Relaxed structures: C10H10AuN2S8

In C10H10AuN2S8, every Au atom was replaced by Cu or Ag. Each began in the structure of C10H10AuN2S8, and the atoms and the lattice relaxed within its symmetry.

C10H10AuN2S8 (P-1), relaxed in r2SCAN+D3(BJ) (our DFT code):
{"group": "P-1", "cell": {"a": 7.527, "b": 7.891, "c": 15.067, "alpha": 89.49, "beta": 86.98, "gamma": 65.9}, "sites": [["Au", "2i", 0.2415, 0.83, 0.962], ["C", "2i", 0.2097, 0.0271, 0.7772], ["C", "2i", 0.2141, 0.2363, 0.6812], ["C", "2i", 0.2383, 0.5167, 0.088], ["C", "2i", 0.2405, 0.1456, 0.8366], ["C", "2i", 0.2429, 0.6626, 0.5318], ["C", "2i", 0.2463, 0.5443, 0.6121], ["C", "2i", 0.2702, 0.6352, 0.147], ["C", "2i", 0.2754, 0.9821, 0.3891], ["C", "2i", 0.2781, 0.4206, 0.2423], ["C", "2i", 0.2852, 0.0953, 0.3087], ["H", "2i", 0.1048, 0.7087, 0.4999], ["H", "2i", 0.1311, 0.6228, 0.6614], ["H", "2i", 0.1413, 0.0526, 0.4297], ["H", "2i", 0.156, 0.13, 0.2705], ["H", "2i", 0.2639, 0.784, 0.5538], ["H", "2i", 0.2773, 0.8509, 0.3655], ["H", "2i", 0.3582, 0.5875, 0.4821], ["H", "2i", 0.386, 0.4962, 0.6433], ["H", "2i", 0.399, 0.9519, 0.4304], ["H", "2i", 0.4135, 0.0196, 0.2652], ["N", "2i", 0.1948, 0.0793, 0.6907], ["N", "2i", 0.2914, 0.5802, 0.2331], ["S", "2i", 0.1939, 0.8236, 0.8107], ["S", "2i", 0.1995, 0.5557, 0.9778], ["S", "2i", 0.2048, 0.3423, 0.5799], ["S", "2i", 0.2385, 0.3252, 0.1441], ["S", "2i", 0.2539, 0.331, 0.7794], ["S", "2i", 0.2758, 0.1084, 0.9473], ["S", "2i", 0.2917, 0.8357, 0.1129], ["S", "2i", 0.2978, 0.3105, 0.3429]]}

C10H10AuN2S8 (P-1), relaxed in rVV10 (our DFT code):
{"group": "P-1", "cell": {"a": 7.568, "b": 7.905, "c": 15.059, "alpha": 90.34, "beta": 92.36, "gamma": 114.73}, "sites": [["Au", "2i", 0.2411, 0.1712, 0.0384], ["C", "2i", 0.2058, 0.9717, 0.225], ["C", "2i", 0.2108, 0.7634, 0.3213], ["C", "2i", 0.2374, 0.4849, 0.9108], ["C", "2i", 0.2412, 0.8545, 0.1651], ["C", "2i", 0.243, 0.3359, 0.4688], ["C", "2i", 0.247, 0.4564, 0.3895], ["C", "2i", 0.2737, 0.3674, 0.8515], ["C", "2i", 0.2754, 0.0195, 0.609], ["C", "2i", 0.2818, 0.581, 0.7556], ["C", "2i", 0.2857, 0.9061, 0.6889], ["H", "2i", 0.1035, 0.2862, 0.5011], ["H", "2i", 0.133, 0.3762, 0.3391], ["H", "2i", 0.1422, 0.9459, 0.5673], ["H", "2i", 0.1545, 0.8678, 0.7273], ["H", "2i", 0.2649, 0.2148, 0.4448], ["H", "2i", 0.2735, 0.1497, 0.634], ["H", "2i", 0.3583, 0.4118, 0.5193], ["H", "2i", 0.3886, 0.5087, 0.3584], ["H", "2i", 0.4017, 0.0549, 0.5677], ["H", "2i", 0.4133, 0.985, 0.7331], ["N", "2i", 0.189, 0.9195, 0.312], ["N", "2i", 0.2975, 0.4222, 0.7648], ["S", "2i", 0.1866, 0.1749, 0.1924], ["S", "2i", 0.1936, 0.4468, 0.0218], ["S", "2i", 0.2011, 0.658, 0.4233], ["S", "2i", 0.2364, 0.6764, 0.8547], ["S", "2i", 0.256, 0.6692, 0.2219], ["S", "2i", 0.2835, 0.8924, 0.0539], ["S", "2i", 0.2986, 0.1676, 0.885], ["S", "2i", 0.3029, 0.6901, 0.654]]}

C10H10AuN2S8 (P-1), relaxed in HSE06+D3(BJ) (our DFT code):
{"group": "P-1", "cell": {"a": 7.521, "b": 7.824, "c": 15.046, "alpha": 89.89, "beta": 87.22, "gamma": 65.54}, "sites": [["Au", "2i", 0.2407, 0.8308, 0.9628], ["C", "2i", 0.2053, 0.0282, 0.7792], ["C", "2i", 0.2112, 0.2365, 0.6833], ["C", "2i", 0.237, 0.5179, 0.0881], ["C", "2i", 0.2389, 0.1465, 0.8381], ["C", "2i", 0.2409, 0.662, 0.5341], ["C", "2i", 0.2464, 0.5427, 0.614], ["C", "2i", 0.2729, 0.6355, 0.1467], ["C", "2i", 0.2752, 0.9815, 0.3869], ["C", "2i", 0.2813, 0.4201, 0.2414], ["C", "2i", 0.2854, 0.0954, 0.3072], ["H", "2i", 0.102, 0.7083, 0.5025], ["H", "2i", 0.133, 0.6232, 0.6642], ["H", "2i", 0.1425, 0.055, 0.4285], ["H", "2i", 0.1549, 0.1324, 0.2692], ["H", "2i", 0.2611, 0.785, 0.5563], ["H", "2i", 0.2734, 0.8509, 0.3628], ["H", "2i", 0.356, 0.586, 0.484], ["H", "2i", 0.3877, 0.4929, 0.6444], ["H", "2i", 0.401, 0.9472, 0.4276], ["H", "2i", 0.4127, 0.0167, 0.2631], ["N", "2i", 0.1897, 0.0802, 0.6928], ["N", "2i", 0.2966, 0.5793, 0.2324], ["S", "2i", 0.1871, 0.8255, 0.8129], ["S", "2i", 0.1943, 0.5588, 0.9785], ["S", "2i", 0.2023, 0.3416, 0.582], ["S", "2i", 0.237, 0.3263, 0.144], ["S", "2i", 0.2541, 0.3307, 0.7808], ["S", "2i", 0.2758, 0.1091, 0.9485], ["S", "2i", 0.2961, 0.8354, 0.1124], ["S", "2i", 0.3017, 0.3094, 0.3417]]}

C10H10AuN2S8 (P-1), relaxed in optB88-vdW (CP2K):
{"group": "P-1", "cell": {"a": 7.537, "b": 7.934, "c": 15.119, "alpha": 90.05, "beta": 92.96, "gamma": 114.48}, "sites": [["Au", "2i", 0.2404, 0.1699, 0.0381], ["C", "2i", 0.2056, 0.971, 0.2237], ["C", "2i", 0.2108, 0.7628, 0.3202], ["C", "2i", 0.2364, 0.4831, 0.911], ["C", "2i", 0.2404, 0.8541, 0.1644], ["C", "2i", 0.2423, 0.3344, 0.4675], ["C", "2i", 0.2466, 0.4555, 0.3883], ["C", "2i", 0.2712, 0.3655, 0.852], ["C", "2i", 0.2769, 0.0207, 0.6108], ["C", "2i", 0.2798, 0.5796, 0.7563], ["C", "2i", 0.2862, 0.9059, 0.6905], ["H", "2i", 0.1023, 0.2859, 0.4991], ["H", "2i", 0.1312, 0.3766, 0.3379], ["H", "2i", 0.1418, 0.9497, 0.5693], ["H", "2i", 0.1544, 0.8689, 0.728], ["H", "2i", 0.2635, 0.2134, 0.4434], ["H", "2i", 0.2779, 0.1514, 0.6362], ["H", "2i", 0.3584, 0.4088, 0.5183], ["H", "2i", 0.3888, 0.5067, 0.3579], ["H", "2i", 0.4026, 0.0536, 0.5697], ["H", "2i", 0.415, 0.9823, 0.735], ["N", "2i", 0.189, 0.919, 0.3108], ["N", "2i", 0.2946, 0.4202, 0.7654], ["S", "2i", 0.1883, 0.1751, 0.1909], ["S", "2i", 0.1935, 0.4444, 0.0218], ["S", "2i", 0.2013, 0.6575, 0.4223], ["S", "2i", 0.236, 0.6753, 0.8552], ["S", "2i", 0.2563, 0.6689, 0.2213], ["S", "2i", 0.2835, 0.893, 0.0536], ["S", "2i", 0.2965, 0.1657, 0.8858], ["S", "2i", 0.3012, 0.6894, 0.6548]]}

C10H10CuN2S8 (P-1), relaxed in rVV10 (our DFT code):
{"group": "P-1", "cell": {"a": 7.162, "b": 7.796, "c": 14.988, "alpha": 90.5, "beta": 103.08, "gamma": 101.7}, "sites": [["C", "2i", 0.2065, 0.8109, 0.3024], ["C", "2i", 0.2066, 0.0232, 0.2052], ["C", "2i", 0.2307, 0.4886, 0.3724], ["C", "2i", 0.231, 0.8906, 0.1468], ["C", "2i", 0.2327, 0.3697, 0.4526], ["C", "2i", 0.2708, 0.524, 0.9046], ["C", "2i", 0.2724, 0.0385, 0.5955], ["C", "2i", 0.276, 0.9234, 0.6773], ["C", "2i", 0.2844, 0.3873, 0.8446], ["C", "2i", 0.3007, 0.6024, 0.7495], ["Cu", "2i", 0.2325, 0.2037, 0.0232], ["H", "2i", 0.0967, 0.354, 0.4767], ["H", "2i", 0.1101, 0.4325, 0.3137], ["H", "2i", 0.1366, 0.9064, 0.6987], ["H", "2i", 0.1479, 0.985, 0.5381], ["H", "2i", 0.2469, 0.24, 0.4291], ["H", "2i", 0.2573, 0.1688, 0.6176], ["H", "2i", 0.3564, 0.4198, 0.5109], ["H", "2i", 0.3692, 0.5064, 0.3501], ["H", "2i", 0.3962, 0.9818, 0.7357], ["H", "2i", 0.4079, 0.0539, 0.571], ["N", "2i", 0.1924, 0.9759, 0.2921], ["N", "2i", 0.302, 0.4343, 0.7585], ["S", "2i", 0.1958, 0.7068, 0.404], ["S", "2i", 0.1992, 0.2311, 0.1682], ["S", "2i", 0.236, 0.4968, 0.0126], ["S", "2i", 0.2401, 0.6998, 0.2051], ["S", "2i", 0.2485, 0.9161, 0.0357], ["S", "2i", 0.2702, 0.1755, 0.8786], ["S", "2i", 0.2809, 0.7183, 0.8481], ["S", "2i", 0.3118, 0.7043, 0.6476]]}

C10H10CuN2S8 (P-1), relaxed in optB88-vdW (CP2K):
{"group": "P-1", "cell": {"a": 7.151, "b": 7.855, "c": 15.038, "alpha": 90.25, "beta": 103.51, "gamma": 102.39}, "sites": [["C", "2i", 0.2038, 0.8058, 0.3016], ["C", "2i", 0.204, 0.0177, 0.2046], ["C", "2i", 0.2279, 0.485, 0.3714], ["C", "2i", 0.228, 0.8867, 0.1464], ["C", "2i", 0.2297, 0.3662, 0.4516], ["C", "2i", 0.2725, 0.0352, 0.5975], ["C", "2i", 0.2753, 0.5204, 0.9062], ["C", "2i", 0.2771, 0.9206, 0.6795], ["C", "2i", 0.2884, 0.3857, 0.846], ["C", "2i", 0.3052, 0.6014, 0.7515], ["Cu", "2i", 0.2296, 0.1984, 0.0228], ["H", "2i", 0.093, 0.3501, 0.4753], ["H", "2i", 0.1053, 0.4289, 0.3127], ["H", "2i", 0.1364, 0.9007, 0.7001], ["H", "2i", 0.1467, 0.9803, 0.5401], ["H", "2i", 0.2428, 0.2373, 0.4278], ["H", "2i", 0.2568, 0.1643, 0.6195], ["H", "2i", 0.355, 0.4165, 0.51], ["H", "2i", 0.3673, 0.5039, 0.3495], ["H", "2i", 0.3984, 0.9804, 0.7379], ["H", "2i", 0.409, 0.0524, 0.5735], ["N", "2i", 0.1904, 0.9701, 0.2915], ["N", "2i", 0.306, 0.4338, 0.76], ["S", "2i", 0.1943, 0.7021, 0.4035], ["S", "2i", 0.1951, 0.2249, 0.1678], ["S", "2i", 0.2367, 0.696, 0.2045], ["S", "2i", 0.2377, 0.4914, 0.0135], ["S", "2i", 0.2433, 0.9116, 0.035], ["S", "2i", 0.2716, 0.1735, 0.8787], ["S", "2i", 0.2863, 0.7153, 0.8503], ["S", "2i", 0.3159, 0.7038, 0.6496]]}

C10H10AgN2S8 (P-1), relaxed in rVV10 (our DFT code):
{"group": "P-1", "cell": {"a": 7.049, "b": 8.03, "c": 14.99, "alpha": 91.03, "beta": 100.46, "gamma": 102.7}, "sites": [["Ag", "2i", 0.2266, 0.2088, 0.0218], ["C", "2i", 0.2103, 0.0142, 0.21], ["C", "2i", 0.2111, 0.8038, 0.3041], ["C", "2i", 0.2327, 0.3732, 0.4505], ["C", "2i", 0.2372, 0.4906, 0.3717], ["C", "2i", 0.2376, 0.8885, 0.149], ["C", "2i", 0.2622, 0.5357, 0.8977], ["C", "2i", 0.2677, 0.0375, 0.5905], ["C", "2i", 0.2709, 0.927, 0.6722], ["C", "2i", 0.2791, 0.4041, 0.8363], ["C", "2i", 0.2993, 0.6171, 0.7435], ["H", "2i", 0.0924, 0.3557, 0.4751], ["H", "2i", 0.1185, 0.4354, 0.314], ["H", "2i", 0.1285, 0.9057, 0.6952], ["H", "2i", 0.1458, 0.9804, 0.5345], ["H", "2i", 0.2459, 0.1626, 0.612], ["H", "2i", 0.2483, 0.2477, 0.4264], ["H", "2i", 0.3541, 0.4222, 0.5081], ["H", "2i", 0.3796, 0.511, 0.3486], ["H", "2i", 0.3896, 0.9877, 0.7288], ["H", "2i", 0.4072, 0.0585, 0.5652], ["N", "2i", 0.1956, 0.9634, 0.2963], ["N", "2i", 0.301, 0.4537, 0.751], ["S", "2i", 0.1989, 0.2196, 0.1815], ["S", "2i", 0.1993, 0.7009, 0.4048], ["S", "2i", 0.2208, 0.5162, 0.0057], ["S", "2i", 0.2483, 0.7012, 0.2049], ["S", "2i", 0.2583, 0.9103, 0.0375], ["S", "2i", 0.2705, 0.1956, 0.8639], ["S", "2i", 0.2756, 0.7267, 0.8427], ["S", "2i", 0.314, 0.7164, 0.6424]]}

C10H10AgN2S8 (P-1), relaxed in HSE06+D3(BJ) (our DFT code):
{"group": "P-1", "cell": {"a": 7.177, "b": 7.754, "c": 15.118, "alpha": 90.17, "beta": 100.65, "gamma": 103.53}, "sites": [["Ag", "2i", 0.2428, 0.2252, 0.009], ["C", "2i", 0.187, 0.82, 0.2842], ["C", "2i", 0.192, 0.0322, 0.1888], ["C", "2i", 0.2145, 0.3887, 0.4361], ["C", "2i", 0.2182, 0.5048, 0.356], ["C", "2i", 0.2247, 0.9038, 0.1329], ["C", "2i", 0.2714, 0.5465, 0.8855], ["C", "2i", 0.2883, 0.0607, 0.583], ["C", "2i", 0.2935, 0.9471, 0.6641], ["C", "2i", 0.2937, 0.4148, 0.8289], ["C", "2i", 0.3162, 0.6297, 0.735], ["H", "2i", 0.0742, 0.3645, 0.4576], ["H", "2i", 0.1074, 0.4406, 0.2987], ["H", "2i", 0.1541, 0.9224, 0.6868], ["H", "2i", 0.1702, 0.999, 0.5281], ["H", "2i", 0.2389, 0.2616, 0.4166], ["H", "2i", 0.2645, 0.1879, 0.603], ["H", "2i", 0.3283, 0.4481, 0.4933], ["H", "2i", 0.3604, 0.5316, 0.336], ["H", "2i", 0.4086, 0.0127, 0.7196], ["H", "2i", 0.4253, 0.086, 0.5585], ["N", "2i", 0.1719, 0.9832, 0.2734], ["N", "2i", 0.3195, 0.4633, 0.7449], ["S", "2i", 0.1676, 0.7144, 0.3832], ["S", "2i", 0.1824, 0.2413, 0.1544], ["S", "2i", 0.2293, 0.7139, 0.1903], ["S", "2i", 0.2371, 0.5226, 0.9938], ["S", "2i", 0.263, 0.9315, 0.0255], ["S", "2i", 0.2834, 0.74, 0.8293], ["S", "2i", 0.2864, 0.2009, 0.8616], ["S", "2i", 0.339, 0.7356, 0.6362]]}

C10H10AgN2S8 (P-1), relaxed in optB88-vdW (CP2K):
{"group": "P-1", "cell": {"a": 6.993, "b": 8.159, "c": 15.012, "alpha": 90.71, "beta": 100.53, "gamma": 103.95}, "sites": [["Ag", "2i", 0.2131, 0.2049, 0.0233], ["C", "2i", 0.2054, 0.0082, 0.2124], ["C", "2i", 0.208, 0.7978, 0.3054], ["C", "2i", 0.2306, 0.3696, 0.4493], ["C", "2i", 0.2355, 0.887, 0.1509], ["C", "2i", 0.2373, 0.4883, 0.3713], ["C", "2i", 0.2647, 0.5347, 0.9011], ["C", "2i", 0.268, 0.0319, 0.593], ["C", "2i", 0.2729, 0.9239, 0.6755], ["C", "2i", 0.2831, 0.406, 0.8396], ["C", "2i", 0.3048, 0.6188, 0.7474], ["H", "2i", 0.0868, 0.3484, 0.4725], ["H", "2i", 0.1174, 0.4334, 0.3131], ["H", "2i", 0.1283, 0.8988, 0.6983], ["H", "2i", 0.1424, 0.9731, 0.5379], ["H", "2i", 0.2474, 0.1553, 0.6144], ["H", "2i", 0.2477, 0.2472, 0.4245], ["H", "2i", 0.3519, 0.4188, 0.5079], ["H", "2i", 0.3828, 0.5128, 0.3491], ["H", "2i", 0.3935, 0.9869, 0.7317], ["H", "2i", 0.4086, 0.0539, 0.5669], ["N", "2i", 0.1903, 0.9548, 0.2986], ["N", "2i", 0.3065, 0.4573, 0.7544], ["S", "2i", 0.1895, 0.2101, 0.1853], ["S", "2i", 0.1971, 0.6938, 0.4059], ["S", "2i", 0.2146, 0.5137, 0.0076], ["S", "2i", 0.2484, 0.701, 0.2061], ["S", "2i", 0.2531, 0.9092, 0.0393], ["S", "2i", 0.277, 0.2006, 0.8666], ["S", "2i", 0.2817, 0.7253, 0.8468], ["S", "2i", 0.3197, 0.7176, 0.646]]}
